Crystal record: Sc4YB2N7 (Cm)

This crystal was derived from Sc4InAl2N7 (Cm; itself made from ScN by substitution) by replacing Al by B, then replacing In by Y.

VASP relaxed the cell in PBE, with PBE PAW potentials (B, N, Sc_sv, Y_sv), a 520 eV cutoff, Gaussian smearing of 0.02 eV. A copy was also relaxed with the machine-learned potential PET-OMat-S.

Computing times, on virtual CPUs of a shared server
Method | k-points | One run
PBE (VASP) | 9×9×3 | 4.4 min on 4 CPUs
revTPSS (VASP) | 9×9×3 | 4.6 min on 8 CPUs
PET-OMat-S | n/a | under 1 s on 1 CPU
One run is the wall time to compute the 14-atom cell from scratch, at fixed geometry with those k-points, plus any analysis of its bands, orbitals and charges, which differs between methods.

In PBE, the conduction edge lies off the points of symmetry and was only roughly located, which at times puts the electron mass 10% or more off.

Property | PBE | PET-OMat-S
Band gap (eV) | 0.81 | n/a
Formation energy (eV/atom) | −1.227 | −1.283
Volume per atom (Å³) | 12.08 | 12.05
Bulk modulus (GPa) | n/a | 117
Harmonic-mean electron mass (m_e) | 1.247 | n/a
Harmonic-mean hole mass (m_e) | 0.90 | n/a

In PBE the gap is nearly direct; the valence edge is mainly N p.

At 0 K, PET-OMat-S finds no imaginary vibration in a supercell of 56 atoms.

Monoclinic, Cm (No. 8), with a = 14.337 Å, b = 3.015 Å, c = 8.321 Å, β = 109.9°
N 2a (0.8526, 0, 0.123), 2a (0.2111, 0, 0.920), 2a (0.4480, 0, 0.818), 2a (0.7127, 0, 0.668), 2a (0.0030, 0, 0.525), 2a (0.3053, 0, 0.438), 2a (0.5501, 0, 0.206)
B 2a (0.2192, 0, 0.753), 2a (0.7598, 0, 0.004)
Sc 2a (0.9730, 0, 0.019), 2a (0.5568, 0, 0.703), 2a (0.8588, 0, 0.615), 2a (0.4095, 0, 0.319)
Y 2a (0.1401, 0, 0.388)

Y has 6 N at 2.21 to 2.67 Å; B has 3 N at 1.36 to 1.71 Å.